Crystal record: W2MoReTe8 (Pmm2)

W2MoReTe8 was modelled from W2MoReSe8 (Pmm2; itself made from WSe2 by substitution) by replacing Se by Te.

How was it computed?
The geometry is from r2SCAN+rVV10 (VASP, 450 eV cutoff) under symmetry constraints.

Computing times, on virtual CPUs of a shared Intel Xeon server
Method | k-points | One run
r2SCAN+rVV10 (VASP) | 9×2×5 | 3.6 min on 8 CPUs
LAK (VASP) | 9×2×5 | 14 min on 2 CPUs
One run is the wall time to compute the 12-atom cell from scratch, at fixed geometry with those k-points, plus any analysis of its bands, orbitals and charges, which differs between methods.

The density of states is a broadened average over interpolated bands, and can be 20% or more from the value at the Fermi level itself.

Where are the atoms?
The crystal is orthorhombic, Pmm2 (No. 25), with a = 3.497 Å, b = 14.379 Å, c = 6.164 Å. Its sites are Te 2h (1/2, 0.3747, 0.334), 2g (0, 0.1363, 0.170), 2g (0, 0.3737, 0.833), 2h (1/2, 0.1129, 0.663); Mo 1c (1/2, 0, 0.290); W 1b (0, 1/2, 0.164), 1d (1/2, 1/2, 0.667); Re 1a (0, 0, 0.880).

What does the calculation predict?
Formation energy (eV/atom): r2SCAN+rVV10 gives −0.077
Volume per atom (Å³): r2SCAN+rVV10 gives 25.83
Density of states within 0.4 eV of E_F (states/eV per atom): r2SCAN+rVV10 gives 0.21

It has no band gap in r2SCAN+rVV10, and the states at the Fermi level are mainly Re d and Mo d.